DyMn2CP (Cmcm)

The starting structure is that of CeRu2CP (Cmcm), with Ce replaced by Dy, and Ru replaced by Mn.

VASP relaxed the atoms and the lattice in PBE, with PBE PAW potentials (C, P, Mn_pv, Dy_3), a 520 eV cutoff, Gaussian smearing of 0.1 eV and 8×8×4 k-points along the computed cell's own vectors. The spins are collinear and spin–orbit coupling is left out, so no moment has an orbital part. An atom's moment is the part within a sphere round it, so the atoms' moments needn't add up to the cell's. In a test, such moments on V to Ni lay typically 0.2 to 0.4 μB from measured ordered moments. In a test, a search of spin orders like the one below ended with antiparallel spins for three in four known antiferromagnets, and with parallel ones for seven in eight ferromagnets.

Computing times, on virtual CPUs of a shared Intel Xeon server
Method | k-points | Work | Runs | Total CPU time
PBE (VASP) | 8×8×4 | 1 cell of 10 atoms, relaxed | 5 | 1.7 h
A total includes any relaxation, mostly from another method's geometry, and further runs for band edges, spin states, other properties or references, whose cells and meshes can differ.

The 4f electrons of Dy are frozen in the core, as in Dy³⁺, so no computed moment includes theirs. By Hund's rules the free ion has 10 μB, from spin and orbit together, and a crystal's field can lower that. The PBE formation energy is against the pure elements, each relaxed by the same method, and has no fitted corrections. In a test on known compounds, such values lay typically 0.05 eV per atom from measured enthalpies, and over 0.18 in one case of ten. It doesn't show whether the crystal is stable against other compounds.

The crystal is orthorhombic, Cmcm (No. 63), with a = 3.641 Å, b = 10.416 Å, c = 6.880 Å. These and the sites are of the conventional cell, and the computed one has 10 atoms.

Element | Site | Position | Spin moment in PBE, without the 4f electrons of Dy (μB)
C | 4b | 0, 1/2, 0 | −0.09
P | 4c | 0, 0.2336, 3/4 | −0.04
Mn | 8f | 0, 0.3291, 0.0576 | 1.12
Dy | 4c | 0, 0.0435, 1/4 | −0.04

Property | Method and value
Net spin moment of the 10-atom cell, without the 4f electrons of Dy | PBE gives 4.19 μB
Formation energy | PBE gives −0.708 eV/atom
Volume | PBE gives 13.04 Å³ per atom

In PBE the state given has parallel spins, and no gap or one of under 0.1 eV. Its spins started with sizes of 4 μB on Mn. The crystal was first relaxed from a start with parallel spins, and two other patterns of signs were then tried at that geometry. The first state is the one given. The nearest other had antiparallel spins that cancel, and lay 11 meV per atom of Mn above it. An order that wasn't tried may lie lower. The relaxation kept the symmetry of the atoms and their starting spins. Any distortions of under 0.02 Å were then averaged out.